Relaxed structures: SrIn5

Shear strain was applied to SrIn5 between [11-20] and [0001]. The strain is the decrease of the right angle between them, in hundredths of a radian. Only the atoms relaxed in the strained cells.

SrIn5 (P6/mmm), relaxed in OFR2 (VASP):
{"group": "P6/mmm", "cell": {"a": 5.159, "c": 6.992}, "sites": [["In", "1b", 0, 0, 0.5], ["In", "4h", "1/3", "2/3", 0.276], ["Sr", "1a", 0, 0, 0]]}

SrIn5 (P6/mmm), relaxed in HSE06 (our DFT code):
{"group": "P6/mmm", "cell": {"a": 5.219, "c": 7.112}, "sites": [["In", "1b", 0, 0, 0.5], ["In", "4h", "1/3", "2/3", 0.2764], ["Sr", "1a", 0, 0, 0]]}

SrIn5 (P6/mmm), +1.12% shear strain between [11-20] and [0001], relaxed in r2SCAN (our DFT code):
{"group": "C2/m", "cell": {"a": 5.206, "b": 9.016, "c": 7.093, "beta": 90.64}, "sites": [["In", "2c", 0, 0, 0.5], ["In", "8j", 0.0005, 0.3333, 0.2774], ["Sr", "2a", 0, 0, 0]]}

SrIn5 (P6/mmm), +1.12% shear strain between [11-20] and [0001], relaxed in PBEsol (our DFT code):
{"group": "C2/m", "cell": {"a": 5.171, "b": 8.956, "c": 6.913, "beta": 90.64}, "sites": [["In", "2c", 0, 0, 0.5], ["In", "8j", 0.0006, 0.3333, 0.2719], ["Sr", "2a", 0, 0, 0]]}

SrIn5 (P6/mmm), +1.12% shear strain between [11-20] and [0001], relaxed in OFR2 (VASP):
{"group": "C2/m", "cell": {"a": 5.16, "b": 8.937, "c": 6.984, "beta": 90.64}, "sites": [["In", "2c", 0, 0, 0.5], ["In", "8j", 0.0004, 0.3333, 0.2757], ["Sr", "2a", 0, 0, 0]]}

SrIn5 (P6/mmm), +1.12% shear strain between [11-20] and [0001], relaxed in HSE06 (our DFT code):
{"group": "C2/m", "cell": {"a": 5.22, "b": 9.041, "c": 7.112, "beta": 90.64}, "sites": [["In", "2c", 0, 0, 0.5], ["In", "8j", 0.0004, 0.3333, 0.2764], ["Sr", "2a", 0, 0, 0]]}

SrIn5 (P6/mmm), +2.25% shear strain between [11-20] and [0001], relaxed in r2SCAN (our DFT code):
{"group": "C2/m", "cell": {"a": 5.206, "b": 9.016, "c": 7.093, "beta": 91.29}, "sites": [["In", "2c", 0, 0, 0.5], ["In", "8j", 0.0011, 0.3333, 0.2774], ["Sr", "2a", 0, 0, 0]]}

SrIn5 (P6/mmm), +2.25% shear strain between [11-20] and [0001], relaxed in PBEsol (our DFT code):
{"group": "C2/m", "cell": {"a": 5.171, "b": 8.956, "c": 6.914, "beta": 91.29}, "sites": [["In", "2c", 0, 0, 0.5], ["In", "8j", 0.0012, 0.3333, 0.2719], ["Sr", "2a", 0, 0, 0]]}

SrIn5 (P6/mmm), +2.25% shear strain between [11-20] and [0001], relaxed in HSE06 (our DFT code):
{"group": "C2/m", "cell": {"a": 5.22, "b": 9.041, "c": 7.113, "beta": 91.29}, "sites": [["In", "2c", 0, 0, 0.5], ["In", "8j", 0.0009, 0.3333, 0.2763], ["Sr", "2a", 0, 0, 0]]}

SrIn5 (P6/mmm), +3.38% shear strain between [11-20] and [0001], relaxed in r2SCAN (our DFT code):
{"group": "C2/m", "cell": {"a": 5.206, "b": 9.016, "c": 7.093, "beta": 91.94}, "sites": [["In", "2c", 0, 0, 0.5], ["In", "8j", 0.0017, 0.3332, 0.2773], ["Sr", "2a", 0, 0, 0]]}

SrIn5 (P6/mmm), +3.38% shear strain between [11-20] and [0001], relaxed in PBEsol (our DFT code):
{"group": "C2/m", "cell": {"a": 5.171, "b": 8.956, "c": 6.914, "beta": 91.94}, "sites": [["In", "2c", 0, 0, 0.5], ["In", "8j", 0.002, 0.3333, 0.2718], ["Sr", "2a", 0, 0, 0]]}

SrIn5 (P6/mmm), +3.38% shear strain between [11-20] and [0001], relaxed in OFR2 (VASP):
{"group": "C2/m", "cell": {"a": 5.161, "b": 8.937, "c": 6.985, "beta": 91.94}, "sites": [["In", "2c", 0, 0, 0.5], ["In", "8j", 0.0016, 0.3332, 0.2756], ["Sr", "2a", 0, 0, 0]]}

SrIn5 (P6/mmm), +3.38% shear strain between [11-20] and [0001], relaxed in HSE06 (our DFT code):
{"group": "C2/m", "cell": {"a": 5.221, "b": 9.041, "c": 7.113, "beta": 91.94}, "sites": [["In", "2c", 0, 0, 0.5], ["In", "8j", 0.0014, 0.3332, 0.2763], ["Sr", "2a", 0, 0, 0]]}
